Relaxed structures from a DFT study of Cr on Si's site in SiC (F-43m)

They can include metastable forms and reference structures, such as a clean host or a free molecule. Learned potentials proposed many of the starting structures, and made any amorphous part.

A periodic cell (C36CrSi35, net moment 2 μB), relaxed in DD-RSH-CAM:
72
Lattice="0 -4.3567 8.7134 8.7134 0 4.3567 -4.3567 8.7134 0" pbc="T T T"
C 1.129 1.128 1.127
C -1.091 3.266 1.091
Si 2.189 -0.003 2.189
Si -0.002 2.186 2.187
Si -2.178 4.355 2.182
Si 2.177 4.357 2.18
Si 0.001 6.533 2.177
C 1.092 -1.092 3.27
C -1.093 1.091 3.267
C 3.276 1.089 3.276
C 1.091 3.272 3.273
C -1.088 5.444 3.266
C 3.266 5.446 3.264
C 1.089 7.62 3.265
Si 0.001 0.003 4.352
Si 4.363 0 4.36
Si -2.177 2.18 4.359
Si 2.18 2.18 4.359
Si 6.524 2.188 4.359
Si 0.002 4.357 4.355
Si 4.354 4.365 4.358
Si -2.173 6.535 4.357
Si 2.17 6.526 4.354
C 3.27 -1.089 5.446
C 1.091 1.087 5.443
C -1.082 3.264 5.437
C 3.269 3.27 5.445
C -3.264 5.448 5.445
C 1.084 5.441 5.448
C 5.449 5.445 5.45
C 5.444 1.091 5.451
C 3.235 7.589 5.48
Si 0.003 -2.166 6.523
Si 4.358 -2.178 6.535
Si 2.181 0.002 6.533
Si 6.528 0.002 6.542
Si 0.003 2.176 6.533
Si 4.353 2.181 6.537
Si -2.169 4.358 6.525
Si 2.18 4.357 6.535
Si 4.36 6.526 6.546
C 1.093 -1.089 7.621
C 5.437 -1.091 7.628
C -1.079 1.081 7.624
C 3.265 1.09 7.624
C -3.232 3.234 7.591
C 1.087 3.267 7.622
C 5.446 3.265 7.626
C -1.091 5.447 7.621
C 3.268 5.436 7.634
Cr 0 -4.352 8.714
Si 2.189 -2.168 8.712
Si 6.533 -2.179 8.712
Si 0.003 -0.006 8.715
Si 4.353 0 8.713
Si -2.168 2.169 8.716
Si 2.176 2.179 8.712
Si -0.004 4.356 8.709
Si 4.36 4.354 8.719
C 5.436 -3.267 9.795
C 3.274 -1.081 9.807
C 7.621 -1.08 9.793
C 1.09 1.087 9.801
C 5.445 1.085 9.795
C -1.088 3.265 9.803
C 3.265 3.264 9.802
Si 4.357 -2.176 10.894
Si 6.535 0.005 10.891
Si 4.356 2.171 10.884
Si 2.169 4.355 10.883
C 7.587 -3.228 11.942
C 5.439 -1.078 11.981

A periodic cell (C36CrSi35, charge -1, net moment 3 μB), relaxed in DD-RSH-CAM:
72
Lattice="0 -4.3567 8.7134 8.7134 0 4.3567 -4.3567 8.7134 0" pbc="T T T"
C 1.163 1.146 1.141
C -1.089 3.269 1.087
Si 2.192 0.012 2.177
Si 0.012 2.175 2.171
Si -2.18 4.359 2.175
Si 0 6.536 2.177
C 1.094 -1.086 3.265
C -1.087 1.093 3.265
C 3.282 1.091 3.28
C 1.094 3.278 3.268
C -1.09 5.445 3.266
C 3.261 5.458 3.277
C 1.079 7.621 3.271
Si 0 0.004 4.347
Si 0.007 4.351 4.349
Si 4.364 0.007 4.365
Si -2.171 2.178 4.355
Si 2.184 2.186 4.355
Si 6.528 2.178 4.351
Si 4.353 4.373 4.359
Si -2.18 6.535 4.356
Si 2.162 6.541 4.38
Cr 4.36 8.684 4.353
C 3.271 -1.09 5.444
C 1.096 1.088 5.439
C -1.069 3.269 5.42
C -3.262 5.439 5.441
C 1.073 5.432 5.446
C 5.444 5.458 5.448
C 5.437 1.097 5.457
C 3.265 3.277 5.451
C 3.162 7.571 5.536
Si -0.008 -2.186 6.534
Si 4.362 -2.175 6.541
Si 2.181 -0.001 6.533
Si 6.522 -0.003 6.546
Si 0 2.175 6.526
Si 4.355 2.185 6.538
Si -2.161 4.343 6.524
Si 2.172 4.36 6.54
Si 4.336 6.539 6.546
C -3.156 3.199 7.531
C 1.101 -1.099 7.619
C 5.424 -1.08 7.643
C -1.068 1.067 7.621
C 3.265 1.093 7.626
C 1.084 3.262 7.624
C 5.445 3.272 7.63
C -1.081 5.443 7.613
C 3.262 5.434 7.641
Si 2.19 -2.186 8.718
Si 6.526 -2.171 8.716
Si 0.01 -0.016 8.707
Si 4.352 0 8.721
Si -2.162 2.173 8.693
Si 2.177 2.179 8.718
Si -0.006 4.358 8.708
Si 4.351 4.353 8.725
C 5.429 -3.267 9.793
C 3.273 -1.076 9.804
C 7.63 -1.081 9.791
C 1.088 1.085 9.802
C 5.448 1.081 9.79
C -1.083 3.261 9.799
C 3.264 3.263 9.812
Si 4.358 -2.167 10.894
Si 2.186 0.007 10.895
Si 6.537 -0.002 10.889
Si 4.375 2.174 10.889
Si 2.164 4.369 10.895
C 7.549 -3.208 11.928
C 5.433 -1.07 11.989

A periodic cell (C36CrSi35, charge -2, net moment 4 μB), relaxed in DD-RSH-CAM:
72
Lattice="0 -4.3567 8.7134 8.7134 0 4.3567 -4.3567 8.7134 0" pbc="T T T"
C -1.087 3.273 1.087
C 1.205 1.196 1.166
Si 2.183 0.018 2.167
Si 0.026 2.184 2.165
Si -2.175 4.356 2.175
Si 0 6.541 2.183
C -1.083 1.092 3.245
C 1.091 -1.091 3.261
C 3.282 1.089 3.287
C 1.096 3.284 3.277
C -1.088 5.442 3.27
C 3.259 5.45 3.274
C 1.079 7.625 3.274
Si -0.004 0.004 4.336
Si -2.168 2.171 4.349
Si 6.527 2.19 4.343
Si 4.363 0.005 4.367
Si 2.182 2.185 4.358
Si 0.002 4.347 4.358
Si 4.349 4.375 4.357
Si -2.184 6.533 4.357
Si 2.169 6.534 4.375
C 3.266 -1.09 5.449
C 1.091 1.086 5.437
C -1.081 3.262 5.427
C -3.269 5.441 5.45
C 1.065 5.423 5.443
C 5.45 5.438 5.45
C 5.442 1.095 5.453
C 3.268 3.273 5.452
C 3.161 7.514 5.522
Si -0.019 -2.177 6.543
Si 2.176 0 6.537
Si 6.536 -0.022 6.52
Si -0.001 2.172 6.53
Si 4.357 2.179 6.539
Si -2.181 4.333 6.547
Si 2.172 4.359 6.539
Si 0 6.526 6.537
Si 4.338 6.533 6.524
C -3.155 3.153 7.549
C 1.098 -1.089 7.621
C 5.426 -1.088 7.632
C -1.063 1.064 7.625
C 3.265 1.092 7.628
C 1.086 3.261 7.627
C 5.449 3.265 7.626
C -1.089 5.443 7.621
C 3.271 5.427 7.643
Cr 0.008 -4.35 8.707
Si 2.186 -2.177 8.724
Si 6.529 -2.179 8.709
Si 0.011 -0.009 8.71
Si 4.363 0.002 8.717
Si -2.171 2.17 8.701
Si 2.181 2.182 8.725
Si 4.355 4.349 8.728
Si -0.01 4.359 8.708
C 5.425 -3.267 9.787
C 3.283 -1.063 9.801
C 7.626 -1.076 9.777
C 1.09 1.088 9.807
C 5.451 1.082 9.779
C -1.081 3.262 9.801
C 3.267 3.264 9.82
Si 4.355 -2.165 10.894
Si 2.189 0.007 10.897
Si 6.537 0.003 10.887
Si 4.38 2.172 10.905
Si 2.17 4.381 10.906
C 7.509 -3.151 11.901
C 5.424 -1.057 11.985

A periodic cell (C36CrSi35, charge -3, net moment 5 μB), relaxed in DD-RSH-CAM:
72
Lattice="0 -4.3567 8.7134 8.7134 0 4.3567 -4.3567 8.7134 0" pbc="T T T"
Cr -0.002 0.005 0
C -1.085 3.273 1.091
C 1.184 1.194 1.199
Si 2.174 0.017 2.175
Si 0.019 2.177 2.173
Si -2.174 4.356 2.174
Si 2.183 4.359 2.187
Si 0.001 6.541 2.178
C 1.095 -1.092 3.273
C -1.086 1.099 3.265
C 3.288 1.087 3.288
C 1.091 3.288 3.283
C -1.086 5.445 3.268
C 3.258 5.448 3.27
C 1.087 7.623 3.27
Si 0 0.008 4.339
Si 6.548 2.18 4.336
Si 4.373 0.003 4.366
Si -2.174 2.173 4.358
Si 2.184 2.187 4.353
Si 0.004 4.353 4.361
Si 4.35 4.374 4.357
Si -2.18 6.535 4.356
Si 2.187 6.543 4.381
C 3.272 -1.093 5.448
C 1.094 1.089 5.439
C -1.078 3.268 5.428
C -3.265 5.444 5.439
C 1.069 5.432 5.446
C 5.453 1.091 5.452
C 3.268 3.273 5.452
C 5.446 5.441 5.453
C 3.177 7.516 5.56
Si -0.017 -2.179 6.531
Si 2.18 -0.001 6.534
Si 6.55 -0.017 6.533
Si -0.005 2.175 6.53
Si 4.365 2.181 6.535
Si -2.192 4.336 6.541
Si 2.175 4.362 6.542
Si 0.003 6.531 6.543
Si 4.341 6.537 6.538
C -3.174 3.156 7.515
C 1.1 -1.09 7.615
C 5.427 -1.085 7.635
C -1.07 1.067 7.624
C 3.268 1.091 7.622
C 1.083 3.261 7.622
C 5.449 3.267 7.629
C -1.098 5.443 7.619
C 3.272 5.422 7.649
Si 2.169 -2.186 8.731
Si 6.53 -2.176 8.711
Si 0.008 -0.013 8.707
Si 4.359 -0.002 8.716
Si -2.188 2.179 8.694
Si 2.178 2.18 8.715
Si 4.354 4.348 8.728
Si -0.017 4.359 8.705
C 5.422 -3.271 9.784
C 3.276 -1.069 9.801
C 7.63 -1.068 9.774
C 1.091 1.085 9.801
C 5.441 1.075 9.781
C -1.088 3.263 9.8
C 3.264 3.255 9.805
Si 4.355 -2.169 10.893
Si 6.534 0.001 10.885
Si 4.371 2.177 10.899
Si 2.183 4.377 10.895
C 7.527 -3.154 11.866
C 5.428 -1.065 11.986

A periodic cell (C36CrSi35, charge -4, net moment 4 μB), relaxed in DD-RSH-CAM:
72
Lattice="0 -4.3567 8.7134 8.7134 0 4.3567 -4.3567 8.7134 0" pbc="T T T"
C -1.083 3.271 1.092
C 1.192 1.193 1.198
Si 2.175 0.014 2.174
Si 0.02 2.173 2.171
Si -2.175 4.356 2.173
Si 2.186 4.36 2.186
Si 0.001 6.543 2.179
C 1.092 -1.09 3.272
C -1.086 1.098 3.266
C 3.284 1.088 3.287
C 1.091 3.287 3.278
C -1.086 5.445 3.267
C 3.259 5.45 3.272
C 1.081 7.627 3.272
Si -0.003 0.006 4.343
Si 6.544 2.181 4.339
Si 4.363 0.003 4.367
Si -2.173 2.174 4.359
Si 2.18 2.186 4.352
Si 0.004 4.351 4.357
Si 4.351 4.374 4.356
Si -2.184 6.535 4.355
Si 2.183 6.547 4.378
C 3.268 -1.097 5.45
C 1.092 1.088 5.44
C -1.077 3.269 5.427
C 3.267 3.271 5.448
C -3.268 5.442 5.44
C 1.071 5.428 5.444
C 5.447 1.09 5.45
C 5.446 5.443 5.454
C 3.17 7.52 5.555
Si -0.018 -2.183 6.537
Si 2.175 -0.005 6.536
Si 6.546 -0.014 6.53
Si -0.007 2.175 6.532
Si 4.362 2.181 6.534
Si -2.189 4.337 6.543
Si 2.179 4.362 6.54
Si 0.004 6.529 6.541
Si 4.339 6.544 6.532
C -3.168 3.159 7.52
C 1.099 -1.096 7.621
C 5.428 -1.085 7.633
C -1.071 1.067 7.628
C 3.267 1.087 7.62
C 1.088 3.259 7.618
C 5.45 3.266 7.628
C -1.09 5.438 7.618
C 3.273 5.427 7.645
Cr 0 -4.348 8.714
Si 2.177 -2.19 8.729
Si 6.53 -2.175 8.71
Si 0.01 -0.011 8.708
Si 4.36 -0.001 8.716
Si -2.185 2.183 8.696
Si 2.181 2.181 8.713
Si 4.353 4.348 8.724
Si -0.007 4.356 8.702
C 5.427 -3.271 9.784
C 3.278 -1.068 9.802
C 7.627 -1.071 9.782
C 1.093 1.087 9.802
C 5.438 1.078 9.783
C -1.082 3.265 9.798
C 3.266 3.256 9.805
Si 4.356 -2.171 10.893
Si 6.532 0.004 10.89
Si 4.373 2.183 10.905
Si 2.182 4.374 10.898
C 7.52 -3.155 11.869
C 5.428 -1.065 11.986
